Crystal record: LaIr2Ga2 (P4/nmm)

The starting structure is a calculated one from the Open Quantum Materials Database.

r2SCAN: meta-GGA DFT (VASP), gave the structure
PBEsol: plane-wave DFT (GPAW), relaxed for itself
PET-OMAD-S: machine-learned potential, relaxed for itself

Computing times, on virtual CPUs of a shared AMD EPYC server
Method | k-points | One run
r2SCAN (VASP) | 7×7×3 | not given
PBEsol (GPAW) | 7×7×3 | 14 min on 2 CPUs
MS-PBEl (VASP) | 7×7×3 | not given
r2SCAN+rVV10 (VASP) | 7×7×3 | not given
PET-OMAD-S | n/a | under 1 s on 1 CPU
One run is the wall time to compute the 10-atom cell from scratch, at fixed geometry with those k-points, plus any analysis of its bands, orbitals and charges, which differs between methods.

The density of states is a broadened average over interpolated bands, and can be 20% or more from the value at the Fermi level itself.

The crystal is tetragonal (P4/nmm). Its primitive cell in extended XYZ format, in Å:
10
Lattice="4.3103 0 0 0 4.3103 0 0 0 10.1912" pbc="T T T"
Ga 0 0 5.096
Ga 2.155 2.155 5.096
Ga 2.155 0 8.927
Ga 0 2.155 1.264
La 2.155 0 2.439
La 0 2.155 7.752
Ir 0 0 0
Ir 2.155 2.155 0
Ir 2.155 0 6.419
Ir 0 2.155 3.772

Method | Formation energy (eV/atom) | Volume per atom (Å³) | Bulk modulus (GPa) | Density of states at E_F (states/eV per atom)
r2SCAN | −0.850 | 18.93 | n/a | 0.43
PBEsol | −0.695 | 18.68 | n/a | 0.47
PET-OMAD-S | −0.692 | 18.55 | 137 | n/a

It has no band gap in r2SCAN. r2SCAN in the program GPAW has no result, as it didn't converge within the allowed steps.

At 0 K, PET-OMAD-S finds no imaginary vibration in a supercell of 40 atoms.